Relaxed structures: K4Br3Cl

In K4Br3Cl, one Br atom in 12 was replaced by O or S. All runs used one cell of 32 atoms, in which the atoms and the lattice relaxed.

O substituting for Br in K4Br3Cl (Im-3m), 1 in 12, spin-polarized, relaxed in PBEsol:
{"group": "I4/mmm", "cell": {"a": 10.955, "c": 15.371}, "sites": [["Br", "2a", 0, 0, 0], ["Br", "4d", 0, 0.5, 0.25], ["Br", "8f", 0.25, 0.25, 0.25], ["Br", "8h", 0.25, 0.25, 0.5], ["Cl", "4c", 0, 0.5, 0], ["Cl", "4e", 0, 0, 0.2644], ["K", "16n", 0, 0.2411, 0.3808], ["K", "16n", 0, 0.2546, 0.1262], ["O", "2b", 0, 0, 0.5]]}

S substituting for Br in K4Br3Cl (Im-3m), 1 in 12, spin-polarized, relaxed in PBEsol:
{"group": "I4/mmm", "cell": {"a": 10.942, "c": 15.622}, "sites": [["Br", "2b", 0, 0, 0.5], ["Br", "4d", 0, 0.5, 0.25], ["Br", "8f", 0.25, 0.25, 0.25], ["Br", "8h", 0.2466, 0.2466, 0], ["Cl", "4c", 0, 0.5, 0], ["Cl", "4e", 0, 0, 0.2545], ["K", "16n", 0, 0.2454, 0.1258], ["K", "16n", 0, 0.2522, 0.375], ["S", "2a", 0, 0, 0]]}
